Relaxed structures: RuIr3

In RuIr3, one Ir atom in 24 (site 2 of 2) was replaced by Fe, Co or Pt. All runs used one cell of 32 atoms, in which the atoms and the lattice relaxed.

RuIr3 (I4/mmm), relaxed in HSE03:
{"group": "I4/mmm", "cell": {"a": 3.807, "c": 7.62}, "sites": [["Ir", "2b", 0, 0, 0.5], ["Ir", "4d", 0, 0.5, 0.25], ["Ru", "2a", 0, 0, 0]]}

Fe substituting for Ir (site 2 of 2) in RuIr3 (I4/mmm), 1 in 24, spin-polarized, relaxed in r2SCAN:
{"group": "P-4m2", "cell": {"a": 7.645, "c": 7.649}, "sites": [["Fe", "1d", 0, 0, 0.5], ["Ir", "1a", 0, 0, 0], ["Ir", "1b", 0.5, 0.5, 0], ["Ir", "1c", 0.5, 0.5, 0.5], ["Ir", "2g", 0, 0.5, 0.001], ["Ir", "2g", 0, 0.5, 0.5002], ["Ir", "4h", 0.2501, 0.2501, 0], ["Ir", "4i", 0.2498, 0.2498, 0.5], ["Ir", "4j", 0, 0.2486, 0.7489], ["Ir", "4k", 0.2507, 0.5, 0.25], ["Ru", "4j", 0, 0.2508, 0.2495], ["Ru", "4k", 0.2496, 0.5, 0.7502]]}

Fe substituting for Ir (site 2 of 2) in RuIr3 (I4/mmm), 1 in 24, spin-polarized, relaxed in PBEsol:
{"group": "P-4m2", "cell": {"a": 7.608, "c": 7.612}, "sites": [["Fe", "1d", 0, 0, 0.5], ["Ir", "1a", 0, 0, 0], ["Ir", "1b", 0.5, 0.5, 0], ["Ir", "1c", 0.5, 0.5, 0.5], ["Ir", "2g", 0, 0.5, 0.0006], ["Ir", "2g", 0, 0.5, 0.5002], ["Ir", "4h", 0.2501, 0.2501, 0], ["Ir", "4i", 0.2487, 0.2487, 0.5], ["Ir", "4j", 0, 0.2478, 0.748], ["Ir", "4k", 0.2505, 0.5, 0.25], ["Ru", "4j", 0, 0.2492, 0.2511], ["Ru", "4k", 0.2497, 0.5, 0.7502]]}

Fe substituting for Ir (site 2 of 2) in RuIr3 (I4/mmm), 1 in 24, spin-polarized, relaxed in r2SCAN+rVV10:
{"group": "P-4m2", "cell": {"a": 7.622, "c": 7.627}, "sites": [["Fe", "1d", 0, 0, 0.5], ["Ir", "1a", 0, 0, 0], ["Ir", "1b", 0.5, 0.5, 0], ["Ir", "1c", 0.5, 0.5, 0.5], ["Ir", "2g", 0, 0.5, 0.0009], ["Ir", "2g", 0, 0.5, 0.5002], ["Ir", "4h", 0.2501, 0.2501, 0], ["Ir", "4i", 0.2497, 0.2497, 0.5], ["Ir", "4j", 0, 0.2486, 0.7489], ["Ir", "4k", 0.2507, 0.5, 0.2501], ["Ru", "4j", 0, 0.2506, 0.2497], ["Ru", "4k", 0.2496, 0.5, 0.7502]]}

Fe substituting for Ir (site 2 of 2) in RuIr3 (I4/mmm), 1 in 24, spin-polarized, relaxed in HSE03:
{"group": "P-4m2", "cell": {"a": 7.611, "c": 7.616}, "sites": [["Fe", "1d", 0, 0, 0.5], ["Ir", "1a", 0, 0, 0], ["Ir", "1b", 0.5, 0.5, 0], ["Ir", "1c", 0.5, 0.5, 0.5], ["Ir", "2g", 0, 0.5, 0.0013], ["Ir", "2g", 0, 0.5, 0.5003], ["Ir", "4h", 0.25, 0.25, 0], ["Ir", "4i", 0.2508, 0.2508, 0.5], ["Ir", "4j", 0, 0.2495, 0.7497], ["Ir", "4k", 0.2507, 0.5, 0.2502], ["Ru", "4j", 0, 0.2519, 0.2482], ["Ru", "4k", 0.2495, 0.5, 0.75]]}

Fe substituting for Ir (site 2 of 2) in RuIr3 (I4/mmm), 1 in 24, spin-polarized, relaxed in HSE06:
{"group": "P-4m2", "cell": {"a": 7.606, "c": 7.61}, "sites": [["Fe", "1d", 0, 0, 0.5], ["Ir", "1a", 0, 0, 0], ["Ir", "1b", 0.5, 0.5, 0], ["Ir", "1c", 0.5, 0.5, 0.5], ["Ir", "2g", 0, 0.5, 0.0013], ["Ir", "2g", 0, 0.5, 0.5003], ["Ir", "4h", 0.25, 0.25, 0], ["Ir", "4i", 0.2509, 0.2509, 0.5], ["Ir", "4j", 0, 0.2495, 0.7497], ["Ir", "4k", 0.2507, 0.5, 0.2502], ["Ru", "4j", 0, 0.2521, 0.2481], ["Ru", "4k", 0.2494, 0.5, 0.7499]]}

Co substituting for Ir (site 2 of 2) in RuIr3 (I4/mmm), 1 in 24, spin-polarized, relaxed in r2SCAN:
{"group": "P-4m2", "cell": {"a": 7.638, "c": 7.642}, "sites": [["Co", "1d", 0, 0, 0.5], ["Ir", "1a", 0, 0, 0], ["Ir", "1b", 0.5, 0.5, 0], ["Ir", "1c", 0.5, 0.5, 0.5], ["Ir", "2g", 0, 0.5, 0.0009], ["Ir", "2g", 0, 0.5, 0.5003], ["Ir", "4h", 0.2502, 0.2502, 0], ["Ir", "4i", 0.2491, 0.2491, 0.5], ["Ir", "4j", 0, 0.2481, 0.7483], ["Ir", "4k", 0.2506, 0.5, 0.25], ["Ru", "4j", 0, 0.2498, 0.2505], ["Ru", "4k", 0.2496, 0.5, 0.7502]]}

Co substituting for Ir (site 2 of 2) in RuIr3 (I4/mmm), 1 in 24, spin-polarized, relaxed in PBEsol:
{"group": "P-4m2", "cell": {"a": 7.605, "c": 7.61}, "sites": [["Co", "1d", 0, 0, 0.5], ["Ir", "1a", 0, 0, 0], ["Ir", "1b", 0.5, 0.5, 0], ["Ir", "1c", 0.5, 0.5, 0.5], ["Ir", "2g", 0, 0.5, 0.0006], ["Ir", "2g", 0, 0.5, 0.5002], ["Ir", "4h", 0.2501, 0.2501, 0], ["Ir", "4i", 0.2486, 0.2486, 0.5], ["Ir", "4j", 0, 0.2478, 0.7481], ["Ir", "4k", 0.2504, 0.5, 0.25], ["Ru", "4j", 0, 0.2491, 0.2512], ["Ru", "4k", 0.2497, 0.5, 0.7501]]}

Co substituting for Ir (site 2 of 2) in RuIr3 (I4/mmm), 1 in 24, spin-polarized, relaxed in r2SCAN+rVV10:
{"group": "P-4m2", "cell": {"a": 7.616, "c": 7.621}, "sites": [["Co", "1d", 0, 0, 0.5], ["Ir", "1a", 0, 0, 0], ["Ir", "1b", 0.5, 0.5, 0], ["Ir", "1c", 0.5, 0.5, 0.5], ["Ir", "2g", 0, 0.5, 0.0008], ["Ir", "2g", 0, 0.5, 0.5002], ["Ir", "4h", 0.2501, 0.2501, 0], ["Ir", "4i", 0.2491, 0.2491, 0.5], ["Ir", "4j", 0, 0.2481, 0.7483], ["Ir", "4k", 0.2506, 0.5, 0.25], ["Ru", "4j", 0, 0.2497, 0.2506], ["Ru", "4k", 0.2496, 0.5, 0.7502]]}

Co substituting for Ir (site 2 of 2) in RuIr3 (I4/mmm), 1 in 24, spin-polarized, relaxed in HSE03:
{"group": "P-4m2", "cell": {"a": 7.608, "c": 7.613}, "sites": [["Co", "1d", 0, 0, 0.5], ["Ir", "1a", 0, 0, 0], ["Ir", "1b", 0.5, 0.5, 0], ["Ir", "1c", 0.5, 0.5, 0.5], ["Ir", "2g", 0, 0.5, 0.0012], ["Ir", "2g", 0, 0.5, 0.5003], ["Ir", "4h", 0.25, 0.25, 0], ["Ir", "4i", 0.2508, 0.2508, 0.5], ["Ir", "4j", 0, 0.2496, 0.7498], ["Ir", "4k", 0.2507, 0.5, 0.2501], ["Ru", "4j", 0, 0.252, 0.2482], ["Ru", "4k", 0.2494, 0.5, 0.75]]}

Co substituting for Ir (site 2 of 2) in RuIr3 (I4/mmm), 1 in 24, spin-polarized, relaxed in HSE06:
{"group": "P-4m2", "cell": {"a": 7.602, "c": 7.608}, "sites": [["Co", "1d", 0, 0, 0.5], ["Ir", "1a", 0, 0, 0], ["Ir", "1b", 0.5, 0.5, 0], ["Ir", "1c", 0.5, 0.5, 0.5], ["Ir", "2g", 0, 0.5, 0.0014], ["Ir", "2g", 0, 0.5, 0.5005], ["Ir", "4h", 0.25, 0.25, 0], ["Ir", "4i", 0.2509, 0.2509, 0.5], ["Ir", "4j", 0, 0.2496, 0.7498], ["Ir", "4k", 0.2507, 0.5, 0.2501], ["Ru", "4j", 0, 0.2522, 0.2479], ["Ru", "4k", 0.2493, 0.5, 0.7499]]}

Pt substituting for Ir (site 2 of 2) in RuIr3 (I4/mmm), 1 in 24, relaxed in r2SCAN:
{"group": "P-4m2", "cell": {"a": 7.658, "c": 7.664}, "sites": [["Ir", "1a", 0, 0, 0], ["Ir", "1b", 0.5, 0.5, 0], ["Ir", "1c", 0.5, 0.5, 0.5], ["Ir", "2g", 0, 0.5, 0.0007], ["Ir", "2g", 0, 0.5, 0.5003], ["Ir", "4h", 0.25, 0.25, 0], ["Ir", "4i", 0.2518, 0.2518, 0.5], ["Ir", "4j", 0, 0.2516, 0.7514], ["Ir", "4k", 0.2501, 0.5, 0.2498], ["Pt", "1d", 0, 0, 0.5], ["Ru", "4j", 0, 0.2516, 0.2484], ["Ru", "4k", 0.2498, 0.5, 0.7501]]}

Pt substituting for Ir (site 2 of 2) in RuIr3 (I4/mmm), 1 in 24, relaxed in PBEsol:
{"group": "P-4m2", "cell": {"a": 7.628, "c": 7.633}, "sites": [["Ir", "1a", 0, 0, 0], ["Ir", "1b", 0.5, 0.5, 0], ["Ir", "1c", 0.5, 0.5, 0.5], ["Ir", "2g", 0, 0.5, 0.0007], ["Ir", "2g", 0, 0.5, 0.5002], ["Ir", "4h", 0.2501, 0.2501, 0], ["Ir", "4i", 0.2518, 0.2518, 0.5], ["Ir", "4j", 0, 0.2515, 0.7513], ["Ir", "4k", 0.2501, 0.5, 0.2498], ["Pt", "1d", 0, 0, 0.5], ["Ru", "4j", 0, 0.2515, 0.2486], ["Ru", "4k", 0.2499, 0.5, 0.7501]]}

Pt substituting for Ir (site 2 of 2) in RuIr3 (I4/mmm), 1 in 24, relaxed in r2SCAN+rVV10:
{"group": "P-4m2", "cell": {"a": 7.636, "c": 7.642}, "sites": [["Ir", "1a", 0, 0, 0], ["Ir", "1b", 0.5, 0.5, 0], ["Ir", "1c", 0.5, 0.5, 0.5], ["Ir", "2g", 0, 0.5, 0.0007], ["Ir", "2g", 0, 0.5, 0.5003], ["Ir", "4h", 0.2501, 0.2501, 0], ["Ir", "4i", 0.2517, 0.2517, 0.5], ["Ir", "4j", 0, 0.2515, 0.7513], ["Ir", "4k", 0.2501, 0.5, 0.2498], ["Pt", "1d", 0, 0, 0.5], ["Ru", "4j", 0, 0.2516, 0.2485], ["Ru", "4k", 0.2499, 0.5, 0.7501]]}

Pt substituting for Ir (site 2 of 2) in RuIr3 (I4/mmm), 1 in 24, relaxed in HSE03:
{"group": "P-4m2", "cell": {"a": 7.62, "c": 7.627}, "sites": [["Ir", "1a", 0, 0, 0], ["Ir", "1b", 0.5, 0.5, 0], ["Ir", "1c", 0.5, 0.5, 0.5], ["Ir", "2g", 0, 0.5, 0.0007], ["Ir", "2g", 0, 0.5, 0.5003], ["Ir", "4h", 0.25, 0.25, 0], ["Ir", "4i", 0.2517, 0.2517, 0.5], ["Ir", "4j", 0, 0.2516, 0.7514], ["Ir", "4k", 0.2501, 0.5, 0.2499], ["Pt", "1d", 0, 0, 0.5], ["Ru", "4j", 0, 0.2516, 0.2484], ["Ru", "4k", 0.2498, 0.5, 0.75]]}

Pt substituting for Ir (site 2 of 2) in RuIr3 (I4/mmm), 1 in 24, relaxed in HSE06:
{"group": "P-4m2", "cell": {"a": 7.614, "c": 7.621}, "sites": [["Ir", "1a", 0, 0, 0], ["Ir", "1b", 0.5, 0.5, 0], ["Ir", "1c", 0.5, 0.5, 0.5], ["Ir", "2g", 0, 0.5, 0.0007], ["Ir", "2g", 0, 0.5, 0.5003], ["Ir", "4h", 0.25, 0.25, 0], ["Ir", "4i", 0.2517, 0.2517, 0.5], ["Ir", "4j", 0, 0.2516, 0.7515], ["Ir", "4k", 0.25, 0.5, 0.2499], ["Pt", "1d", 0, 0, 0.5], ["Ru", "4j", 0, 0.2516, 0.2483], ["Ru", "4k", 0.2498, 0.5, 0.75]]}
